Crystal record: V2FePt6 (P-62m)

The starting structure is a calculated one from the Alexandria database (agm005747207).

Method
Structure relaxed by r2SCAN in our DFT code. Relaxed separately: PBEsol (our DFT code) and the machine-learned potential SevenNet-0.

Computing times, on virtual CPUs of a shared AMD EPYC server
Method | k-points | One run
r2SCAN (our DFT code) | 5×5×11 | 74 s on 2 CPUs
r2SCAN (VASP) | 5×5×11 | not given
PBEsol (our DFT code) | 5×5×11 | 72 s on 1 CPU
r2SCAN+rVV10 (our DFT code) | 5×5×11 | 1.8 min on 1 CPU
TM (VASP) | 5×5×11 | not given
mBEEF (VASP) | 5×5×11 | not given
SevenNet-0 | n/a | under 1 s on 1 CPU
PBEsol+DMFT (w2dynamics) | 12×6×6 | not given
One run is the wall time to compute the 9-atom cell from scratch, at fixed geometry with those k-points, plus any analysis of its bands, orbitals and charges, which differs between methods. DMFT's k-points and times are for primitive cells, which can have fewer atoms, and one run covers its bands and all the iterations of its loop.

r2SCAN tends to overstate a metal's moments. The density of states is a broadened average over interpolated bands, and can be 20% or more from the value at the Fermi level itself. Bulk V2FePt6 was computed with parallel spins. At its relaxed geometry under PBEsol, the lower of two antiparallel starts ends about 20 meV per magnetic atom lower, so the moment, gap and stability given are not the ground state's.

Structure
The crystal is hexagonal (P-62m). Its primitive cell in extended XYZ format, in Å:
9
Lattice="7.4196 0 0 -3.7098 6.4255 0 0 0 2.7269" pbc="T T T"
V 3.71 2.142 0
V 0 4.284 0
Fe 0 0 1.363
Pt -2.583 4.474 0
Pt 5.166 0 0
Pt 1.127 1.952 0
Pt -1.344 2.328 1.363
Pt 2.688 0 1.363
Pt 2.366 4.097 1.363

Properties
Property | r2SCAN | PBEsol | SevenNet-0
Formation energy (eV/atom) | −0.429 | −0.382 | −0.366
Spin moment per atom (μB) | 0.31 | 0.29 | n/a
Volume per atom (Å³) | 14.44 | 14.12 | 14.60
Bulk modulus (GPa) | n/a | 263 | 222
Density of states at E_F (states/eV per atom) | 0.67 | 0.77 | n/a
Shear modulus (GPa) | n/a | 96 | 44

It has no band gap in r2SCAN, and the states at the Fermi level are mainly V d and Pt d. The hybrid HSE12s in our DFT code has no result, as its electronic state failed the program's own checks. The hybrid HSE06 in our DFT code has no result, as its electronic state failed the program's own checks. Dynamical mean-field theory (PBEsol+DMFT in w2dynamics; U = 6.6 eV and J = 0.82 eV on Fe d; U = 4.9 eV and J = 0.64 eV on V d) describes the paramagnet at 600 K. Such results depend on U and J. The paramagnet is a bad metal, in which d electrons of Fe scatter too strongly to form quasiparticles, so it has no mass enhancement. It has unscreened d moments of up to 2.4 μB.

Stability
At 0 K, PBEsol finds no imaginary vibration at the zone centre, though SevenNet-0 finds it unstable, with imaginary vibration in a supercell of 36 atoms (down to 122i cm⁻¹).